Relaxed structures: PbS

In PbS, every Pb atom was replaced by Mg, Cd or Sn. Each began in the structure of PbS, and the atoms and the lattice relaxed within its symmetry.

CdS (Fm-3m), relaxed in PBE (GPAW):
{"group": "Fm-3m", "cell": {"a": 5.486}, "sites": [["Cd", "4a", 0, 0, 0], ["S", "4b", 0, 0, 0.5]]}
